Relaxed structures: Ni3Ga4

Films of Ni3Ga4 with (001) faces were cut to different thicknesses. Each has the bulk's composition, and bare surfaces. The in-plane lattice was held at the bulk's, and all atoms relaxed.

The (001) surface of Ni3Ga4 (C2/m), 9.1 Å film, relaxed in PBEsol:
14
Lattice="3.7783 0 0 -1.8891 5.7188 0 0 0 20.544" pbc="T T F"
Ni 1.889 2.355 6.57
Ga 0 3.792 6.701
Ga 0 0.873 6.988
Ni 1.889 4.409 7.933
Ga 1.889 2.152 8.904
Ga 0 4.846 9.4
Ni 0 0.656 9.474
Ni 1.889 1.029 11.07
Ga 0 2.557 11.144
Ga 1.889 5.251 11.64
Ni 1.889 2.994 12.611
Ga 1.889 0.811 13.556
Ga 0 3.611 13.843
Ni 1.889 5.049 13.974
